Computed properties of Hf2TiSi2 (P4/mbm)

The starting structure is a calculated one from the Alexandria database (agm003019003).

Method
The geometry is from r2SCAN (our DFT code, 500 eV cutoff) under symmetry constraints. Single-point runs followed with the hybrid HSE06 (our DFT code). Values from PBEsol (our DFT code) and the machine-learned potential SevenNet-0 follow a separate relaxation.

Computing times, on virtual CPUs of a shared AMD EPYC server
Method | k-points | One run
r2SCAN (our DFT code) | 5×5×9 | 55 s on 1 CPU
r2SCAN (VASP) | 5×5×9 | not given
PBEsol (our DFT code) | 5×5×9 | 33 s on 1 CPU
HSE06 (our DFT code) | 5×5×9 | 1.7 min on 8 CPUs
HSEsol (our DFT code) | 5×5×9 | 58 s on 8 CPUs
SevenNet-0 | n/a | under 1 s on 1 CPU
One run is the wall time to compute the 10-atom cell from scratch, at fixed geometry with those k-points, plus any analysis of its bands, orbitals and charges, which differs between methods.

HSE06 tends to make a metal's bands too wide and its moments too large, so a GGA is often nearer to measurement. The density of states is a broadened average over interpolated bands, and can be 20% or more from the value at the Fermi level itself.

Structure
data_Hf2TiSi2
_symmetry_space_group_name_H-M 'P4/mbm'
_symmetry_Int_Tables_number 127
_cell_length_a 6.8
_cell_length_b 6.8
_cell_length_c 3.7
_cell_angle_alpha 90
_cell_angle_beta 90
_cell_angle_gamma 90
loop_
_atom_site_label
_atom_site_fract_x
_atom_site_fract_y
_atom_site_fract_z
Si1 0.126 0.374 0.5
Ti1 0 0 0.5
Hf1 0.3261 0.1739 0

Properties
Property | Method and value
Formation energy (eV/atom) | r2SCAN gives −0.840, PBEsol gives −0.859, SevenNet-0 gives −0.833
Volume per atom (Å³) | r2SCAN gives 17.11, PBEsol gives 16.79, SevenNet-0 gives 17.33
Bulk modulus (GPa) | PBEsol gives 154, SevenNet-0 gives 145
Density of states at E_F (states/eV per atom) | r2SCAN gives 0.73, HSE06 gives 0.53, PBEsol gives 0.87
Shear modulus (GPa) | PBEsol gives 106, SevenNet-0 gives 57
Debye temperature from elasticity (K) | PBEsol gives 438, SevenNet-0 gives 328
Highest phonon at Γ (cm⁻¹) | PBEsol gives 441, SevenNet-0 gives 408

It has no band gap in r2SCAN, and the states at the Fermi level are mainly Ti d and Hf d. It has none in HSE06 or HSEsol either.

Stability
At 0 K, PBEsol finds no imaginary vibration at the zone centre.